Relaxed structures: Pt3Te4

In Pt3Te4, one Te atom in 16 (site 1 of 2) was replaced by S, Se or I. All runs used one cell of 28 atoms, in which the atoms and the lattice relaxed.

Pt3Te4 (R-3m), relaxed in r2SCAN:
{"group": "R-3m", "cell": {"a": 4.009, "c": 36.955}, "sites": [["Pt", "3a", 0, 0, 0], ["Pt", "6c", 0, 0, 0.1467], ["Te", "6c", 0, 0, 0.2959], ["Te", "6c", 0, 0, 0.4472]]}

Pt3Te4 (R-3m), relaxed in r2SCAN+D3(BJ)-ATM:
{"group": "R-3m", "cell": {"a": 3.998, "c": 36.166}, "sites": [["Pt", "3a", 0, 0, 0], ["Pt", "6c", 0, 0, 0.1464], ["Te", "6c", 0, 0, 0.2951], ["Te", "6c", 0, 0, 0.4461]]}

S substituting for Te (site 1 of 2) in Pt3Te4 (R-3m), 1 in 16, relaxed in r2SCAN:
{"group": "R3m", "cell": {"a": 7.962, "c": 37.013}, "sites": [["Pt", "3a", 0, 0, 0.1468], ["Pt", "3a", 0, 0, 0.8535], ["Pt", "3a", 0, 0, 0.9997], ["Pt", "9b", 0, 0.5, 0.1468], ["Pt", "9b", 0.0002, 0.5001, 0.8536], ["Pt", "9b", 0.008, 0.504, 0.9991], ["S", "3a", 0, 0, 0.3028], ["Te", "3a", 0, 0, 0.4468], ["Te", "3a", 0, 0, 0.5535], ["Te", "3a", 0, 0, 0.6999], ["Te", "9b", 0.0002, 0.5001, 0.4469], ["Te", "9b", 0.0011, 0.5005, 0.7042], ["Te", "9b", 0.1667, 0.3333, 0.8869], ["Te", "9b", 0.1678, 0.3356, 0.6281]]}

S substituting for Te (site 1 of 2) in Pt3Te4 (R-3m), 1 in 16, relaxed in PBEsol:
{"group": "R3m", "cell": {"a": 7.937, "c": 35.288}, "sites": [["Pt", "3a", 0, 0, 0.0001], ["Pt", "3a", 0, 0, 0.1461], ["Pt", "3a", 0, 0, 0.8538], ["Pt", "9b", 0.0002, 0.5001, 0.8537], ["Pt", "9b", 0.1669, 0.3339, 0.4794], ["Pt", "9b", 0.1711, 0.3422, 0.3343], ["S", "3a", 0, 0, 0.6981], ["Te", "3a", 0, 0, 0.2986], ["Te", "3a", 0, 0, 0.4447], ["Te", "3a", 0, 0, 0.5551], ["Te", "9b", 0.0002, 0.5001, 0.4445], ["Te", "9b", 0.0019, 0.5009, 0.7064], ["Te", "9b", 0.1669, 0.3337, 0.8885], ["Te", "9b", 0.1671, 0.3342, 0.6276]]}

S substituting for Te (site 1 of 2) in Pt3Te4 (R-3m), 1 in 16, relaxed in r2SCAN+D3(BJ)-ATM:
{"group": "R3m", "cell": {"a": 7.941, "c": 36.209}, "sites": [["Pt", "3a", 0, 0, 0.1464], ["Pt", "3a", 0, 0, 0.854], ["Pt", "3a", 0, 0, 0.9997], ["Pt", "9b", 0.0004, 0.5002, 0.854], ["Pt", "9b", 0.0081, 0.5041, 0.999], ["Pt", "9b", 0.1667, 0.3335, 0.4798], ["S", "3a", 0, 0, 0.3019], ["Te", "3a", 0, 0, 0.4457], ["Te", "3a", 0, 0, 0.5546], ["Te", "3a", 0, 0, 0.7007], ["Te", "9b", 0.0003, 0.5002, 0.4458], ["Te", "9b", 0.0009, 0.5004, 0.705], ["Te", "9b", 0.1668, 0.3337, 0.8881], ["Te", "9b", 0.1677, 0.3355, 0.6274]]}

Se substituting for Te (site 1 of 2) in Pt3Te4 (R-3m), 1 in 16, relaxed in r2SCAN:
{"group": "R3m", "cell": {"a": 7.985, "c": 36.941}, "sites": [["Pt", "3a", 0, 0, 0.0003], ["Pt", "3a", 0, 0, 0.1464], ["Pt", "3a", 0, 0, 0.8532], ["Pt", "9b", 0.0001, 0.5, 0.8532], ["Pt", "9b", 0.1667, 0.3335, 0.4798], ["Pt", "9b", 0.1686, 0.3373, 0.3339], ["Se", "3a", 0, 0, 0.7005], ["Te", "3a", 0, 0, 0.2984], ["Te", "3a", 0, 0, 0.4467], ["Te", "3a", 0, 0, 0.553], ["Te", "9b", 0.0002, 0.5001, 0.4466], ["Te", "9b", 0.0012, 0.5006, 0.7048], ["Te", "9b", 0.1667, 0.3334, 0.8863], ["Te", "9b", 0.1669, 0.3338, 0.6293]]}

Se substituting for Te (site 1 of 2) in Pt3Te4 (R-3m), 1 in 16, relaxed in PBEsol:
{"group": "R3m", "cell": {"a": 7.959, "c": 35.214}, "sites": [["Pt", "3a", 0, 0, 0.0001], ["Pt", "3a", 0, 0, 0.1459], ["Pt", "3a", 0, 0, 0.8537], ["Pt", "9b", 0.0003, 0.5001, 0.8536], ["Pt", "9b", 0.1669, 0.3338, 0.4794], ["Pt", "9b", 0.1688, 0.3377, 0.334], ["Se", "3a", 0, 0, 0.7019], ["Te", "3a", 0, 0, 0.2969], ["Te", "3a", 0, 0, 0.4449], ["Te", "3a", 0, 0, 0.5549], ["Te", "9b", 0.0007, 0.5003, 0.4446], ["Te", "9b", 0.001, 0.5005, 0.7061], ["Te", "9b", 0.1667, 0.3335, 0.6278], ["Te", "9b", 0.1668, 0.3336, 0.8883]]}

Se substituting for Te (site 1 of 2) in Pt3Te4 (R-3m), 1 in 16, relaxed in r2SCAN+D3(BJ)-ATM:
{"group": "R3m", "cell": {"a": 7.963, "c": 36.155}, "sites": [["Pt", "3a", 0, 0, 0.1464], ["Pt", "3a", 0, 0, 0.854], ["Pt", "3a", 0, 0, 0.9998], ["Pt", "9b", 0.0003, 0.5002, 0.8539], ["Pt", "9b", 0.004, 0.502, 0.9994], ["Pt", "9b", 0.1667, 0.3335, 0.4798], ["Se", "3a", 0, 0, 0.2986], ["Te", "3a", 0, 0, 0.4459], ["Te", "3a", 0, 0, 0.5544], ["Te", "3a", 0, 0, 0.7024], ["Te", "9b", 0.0002, 0.5001, 0.4459], ["Te", "9b", 0.0003, 0.5002, 0.7049], ["Te", "9b", 0.1669, 0.3338, 0.8879], ["Te", "9b", 0.1672, 0.3345, 0.6278]]}

I substituting for Te (site 1 of 2) in Pt3Te4 (R-3m), 1 in 16, relaxed in r2SCAN:
{"group": "R3m", "cell": {"a": 8.016, "c": 37.347}, "sites": [["I", "3a", 0, 0, 0.7058], ["Pt", "3a", 0, 0, 0.1482], ["Pt", "3a", 0, 0, 0.8539], ["Pt", "3a", 0, 0, 0.9985], ["Pt", "9b", 0.0004, 0.5002, 0.1476], ["Pt", "9b", 0.0057, 0.5029, 0.9982], ["Pt", "9b", 0.1669, 0.3339, 0.1874], ["Te", "3a", 0, 0, 0.2953], ["Te", "3a", 0, 0, 0.4482], ["Te", "3a", 0, 0, 0.5531], ["Te", "9b", 0.0004, 0.5002, 0.7025], ["Te", "9b", 0.1669, 0.3338, 0.8867], ["Te", "9b", 0.1673, 0.3345, 0.6278], ["Te", "9b", 0.1674, 0.3347, 0.7822]]}

I substituting for Te (site 1 of 2) in Pt3Te4 (R-3m), 1 in 16, relaxed in PBEsol:
{"group": "R3m", "cell": {"a": 7.995, "c": 35.346}, "sites": [["I", "3a", 0, 0, 0.293], ["Pt", "3a", 0, 0, 0.0006], ["Pt", "3a", 0, 0, 0.1463], ["Pt", "3a", 0, 0, 0.8527], ["Pt", "9b", 0.0007, 0.5003, 0.146], ["Pt", "9b", 0.1669, 0.3337, 0.1868], ["Pt", "9b", 0.1688, 0.3377, 0.3343], ["Te", "3a", 0, 0, 0.4451], ["Te", "3a", 0, 0, 0.5547], ["Te", "3a", 0, 0, 0.7057], ["Te", "9b", 0.0013, 0.5007, 0.7064], ["Te", "9b", 0.002, 0.501, 0.5538], ["Te", "9b", 0.1667, 0.3335, 0.7784], ["Te", "9b", 0.1669, 0.3339, 0.6283]]}

I substituting for Te (site 1 of 2) in Pt3Te4 (R-3m), 1 in 16, relaxed in r2SCAN+D3(BJ)-ATM:
{"group": "R3m", "cell": {"a": 7.997, "c": 36.449}, "sites": [["I", "3a", 0, 0, 0.7065], ["Pt", "3a", 0, 0, 0.1476], ["Pt", "3a", 0, 0, 0.854], ["Pt", "3a", 0, 0, 0.9989], ["Pt", "9b", 0.0004, 0.5002, 0.1469], ["Pt", "9b", 0.0054, 0.5027, 0.9985], ["Pt", "9b", 0.167, 0.334, 0.1875], ["Te", "3a", 0, 0, 0.2947], ["Te", "3a", 0, 0, 0.4467], ["Te", "3a", 0, 0, 0.5541], ["Te", "9b", 0.0004, 0.5002, 0.7038], ["Te", "9b", 0.1668, 0.3336, 0.8876], ["Te", "9b", 0.1673, 0.3346, 0.6272], ["Te", "9b", 0.1676, 0.3352, 0.7808]]}
